Relaxed structures: MgZnO2

One point defect at a time was put into MgZnO2: Zn vacancy; Mg-on-Zn antisite; O interstitial. The perfect cell has 36 atoms. Its lattice was held, and the atoms relaxed.

A neutral Mg-on-Zn antisite in MgZnO2 (P3m1), 36-atom cell, relaxed in PBEsol (VASP):
{"group": "R3m", "cell": {"a": 9.802, "c": 15.389}, "sites": [["Mg", "3a", 0, 0, 0.8348], ["Mg", "9b", 0.2214, 0.1107, 0.6686], ["Mg", "9b", 0.2215, 0.443, 0.6694], ["Mg", "9b", 0.2222, 0.1111, 0.3351], ["O", "3a", 0, 0, 0.0365], ["O", "3a", 0, 0, 0.3707], ["O", "3a", 0, 0, 0.7067], ["O", "9b", 0.2216, 0.1108, 0.8735], ["O", "9b", 0.2218, 0.1109, 0.5395], ["O", "9b", 0.2222, 0.4444, 0.8723], ["O", "18c", 0.0002, 0.334, 0.038], ["Zn", "3a", 0, 0, 0.1658], ["Zn", "3a", 0, 0, 0.4993], ["Zn", "18c", 0.0003, 0.3344, 0.1668]]}

A neutral O interstitial in MgZnO2 (P3m1), 36-atom cell, relaxed in PBEsol (VASP):
37
Lattice="0 -5.6591 -5.1298 4.9009 2.8295 -5.1298 4.9009 -2.8295 5.1298" pbc="T T T"
Zn 4.978 -2.792 -7.655
O 4.924 -2.791 -5.679
Mg 1.655 -4.668 -5.239
Mg 4.963 -4.68 -5.209
Mg 4.963 0.979 -5.164
Mg 8.198 -4.723 -5.07
Mg 6.543 -1.857 -5.07
Mg 3.335 -1.847 -5.148
O 1.637 -4.666 -3.278
O 4.961 -4.681 -3.211
O 4.965 0.98 -3.158
O 8.213 -4.725 -3.086
O 3.306 -1.862 -3.148
O 6.549 -1.843 -3.086
Zn 3.31 -5.634 -2.909
Zn 6.569 -5.633 -2.555
Zn 4.941 -2.813 -2.555
Zn 8.215 -2.802 -2.557
Zn 3.329 0.036 -2.576
Zn 1.698 -2.852 -2.532
Zn 6.606 0.048 -2.526
O 2.761 -5.951 -1.066
O 6.613 -5.608 -0.584
O 1.678 -2.838 -0.569
O 4.984 -2.787 -0.584
O 8.224 -2.797 -0.551
O 3.309 0.024 -0.577
O 6.579 0.001 -0.549
Mg 3.319 -1.892 -0.109
Mg 6.602 -1.847 -0.018
Mg 5.172 -4.56 0.13
O 3.521 -5.512 0.159
O 3.312 -1.908 1.852
O 6.575 -1.865 1.982
O 4.996 -4.661 2.09
Zn 4.914 -2.763 2.598
O 4.915 -2.787 4.561
